Relaxed structures: Fe5Ir

In Fe5Ir, every Fe atom was replaced by Cu, Mo, Ru or Os. Each began in the structure of Fe5Ir, and the atoms and the lattice relaxed within its symmetry.

Ru5Ir (Amm2), held on the lattice of Fe5Ir, relaxed in PBEsol:
{"group": "Amm2", "cell": {"a": 3.96, "b": 2.515, "c": 12.978}, "sites": [["Ir", "2b", 0.5, 0, 0.8849], ["Ru", "2a", 0, 0, 0.3288], ["Ru", "2a", 0, 0, 0.6628], ["Ru", "2a", 0, 0, 0.9976], ["Ru", "2b", 0.5, 0, 0.217], ["Ru", "2b", 0.5, 0, 0.553]]}
